Tetragonal CsNaMnCl4Br2 from first principles

CsNaMnCl4Br2 was built from K2MnCl4Br2 (I4/mmm) by replacing 50% of the K by Cs in an ordered pattern, then replacing K by Na.

VASP relaxed the cell in HSE06, with PBE PAW potentials (Na_pv, Cl, Mn_pv, Br, Cs_sv), a 500 eV cutoff, Gaussian smearing of 0.02 eV, 25% exact exchange screened at 0.2 1/Å, and energies, forces and stresses corrected to twice the k-points along each axis by r2SCAN's change. A copy was also relaxed with r2SCAN (VASP).

Computing times, on virtual CPUs of a shared AMD EPYC server
Method | k-points | One run
HSE06 (VASP) | 2×2×2 | not given
r2SCAN (VASP) | 5×5×5 | not given
TASK (GPAW) | 5×5×5 | 22 min on 8 CPUs
revTPSS (VASP) | 5×5×5 | not given
One run is the wall time to compute the 9-atom cell from scratch, at fixed geometry with those k-points, plus any analysis of its bands, orbitals and charges, which differs between methods. Semilocal runs correct the energies, forces and stresses of HSE06 (VASP) for a coarse k-mesh, and a single run's time leaves them out.

A machine-learned potential finds that this structure, once disturbed, distorts and gains at least 29 meV per atom. The formation energy's elemental references include the Br2 molecule and antiferromagnetic fcc Mn. The HSE06 k-mesh is coarse, which can put its gap about 0.05 eV off. Bulk CsNaMnCl4Br2 was computed with parallel spins. At its relaxed geometry under PBEsol, one antiparallel start ends within 15 meV per magnetic atom, so the true order is left open.

data_CsNaMnCl4Br2
_symmetry_space_group_name_H-M 'I-4m2'
_symmetry_Int_Tables_number 119
_cell_length_a 7.251
_cell_length_b 7.251
_cell_length_c 10.19
_cell_angle_alpha 90
_cell_angle_beta 90
_cell_angle_gamma 90
loop_
_atom_site_label
_atom_site_fract_x
_atom_site_fract_y
_atom_site_fract_z
Cl1 0.2219 0.2219 0
Cs1 0 0.5 0.25
Na1 0.5 0 0.25
Mn1 0 0 0
Br1 0 0 0.2422

Property | HSE06 | r2SCAN
Band gap (eV) | 1.41 | 0.76
Formation energy (eV/atom) | −1.326 | −1.537
Spin moment per atom (μB) | 0.33 | 0.33
Volume per atom (Å³) | 29.77 | 28.58

In HSE06 the valence edge is mainly Br p and Cl p; the conduction edge is mainly Mn d and Br p. PBEsol+U in the program VASP disagrees on the band gap, giving 0.22 eV. PBEsol+DMFT in the program w2dynamics has no result, as its self-consistent loop didn't settle.

At 0 K, the machine-learned potential PET-OMat-S finds it unstable, with imaginary vibration at the zone centre (down to 77i cm⁻¹).